Relaxed structures: Sr2ZnWO6

Biaxial strain was applied to Sr2ZnWO6 in the (001) plane. Positive strain is tensile. The atoms and the rest of the lattice relaxed, so that the only stress is the imposed one.

Sr2ZnWO6 (P21/c), relaxed in LDA (VASP):
{"group": "P2_1/c", "cell": {"a": 5.561, "b": 5.548, "c": 9.599, "beta": 125.36}, "sites": [["O", "4e", 0.1998, 0.009, 0.7592], ["O", "4e", 0.2635, 0.7142, 0.5305], ["O", "4e", 0.3193, 0.2311, 0.5315], ["Sr", "4e", 0.2532, 0.0236, 0.2491], ["W", "2b", 0.5, 0, 0], ["Zn", "2c", 0, 0, 0.5]]}

Sr2ZnWO6 (P21/c), -2% biaxial strain in the (001) plane, relaxed in LDA (VASP):
{"group": "P2_1/c", "cell": {"a": 5.45, "b": 5.437, "c": 9.7, "beta": 124.16}, "sites": [["O", "4e", 0.1941, 0.7053, 0.4749], ["O", "4e", 0.2715, 0.2176, 0.4752], ["O", "4e", 0.3115, 0.5063, 0.2627], ["Sr", "4e", 0.2454, 0.5228, 0.7494], ["W", "2b", 0.5, 0, 0], ["Zn", "2c", 0, 0, 0.5]]}

Sr2ZnWO6 (P21/c), -1% biaxial strain in the (001) plane, relaxed in LDA (VASP):
{"group": "P2_1/c", "cell": {"a": 5.505, "b": 5.493, "c": 9.647, "beta": 124.78}, "sites": [["O", "4e", 0.206, 0.0079, 0.7609], ["O", "4e", 0.2547, 0.7101, 0.5283], ["O", "4e", 0.3203, 0.2245, 0.5286], ["Sr", "4e", 0.2534, 0.0239, 0.2492], ["W", "2b", 0.5, 0, 0], ["Zn", "2c", 0, 0, 0.5]]}

Sr2ZnWO6 (P21/c), +1% biaxial strain in the (001) plane, relaxed in LDA (VASP):
{"group": "P2_1/c", "cell": {"a": 5.617, "b": 5.604, "c": 9.562, "beta": 125.9}, "sites": [["O", "4e", 0.1957, 0.0101, 0.7572], ["O", "4e", 0.2682, 0.7147, 0.5314], ["O", "4e", 0.3205, 0.2347, 0.533], ["Sr", "4e", 0.2526, 0.024, 0.2491], ["W", "2b", 0.5, 0, 0], ["Zn", "2c", 0, 0, 0.5]]}

Sr2ZnWO6 (P21/c), +2% biaxial strain in the (001) plane, relaxed in LDA (VASP):
{"group": "P2_1/c", "cell": {"a": 5.672, "b": 5.659, "c": 9.532, "beta": 126.42}, "sites": [["O", "4e", 0.1916, 0.0115, 0.7554], ["O", "4e", 0.2718, 0.7137, 0.5324], ["O", "4e", 0.3231, 0.2373, 0.5344], ["Sr", "4e", 0.252, 0.0255, 0.2491], ["W", "2b", 0.5, 0, 0], ["Zn", "2c", 0, 0, 0.5]]}

Sr2ZnWO6 (P21/c), +2% biaxial strain in the (001) plane, other dimensions held, relaxed in LDA (VASP):
{"group": "P2_1/c", "cell": {"a": 5.672, "b": 5.659, "c": 9.664, "beta": 125.89}, "sites": [["O", "4e", 0.1976, 0.0114, 0.7584], ["O", "4e", 0.2676, 0.7118, 0.5308], ["O", "4e", 0.3233, 0.2347, 0.5328], ["Sr", "4e", 0.2528, 0.0261, 0.2491], ["W", "2b", 0.5, 0, 0], ["Zn", "2c", 0, 0, 0.5]]}
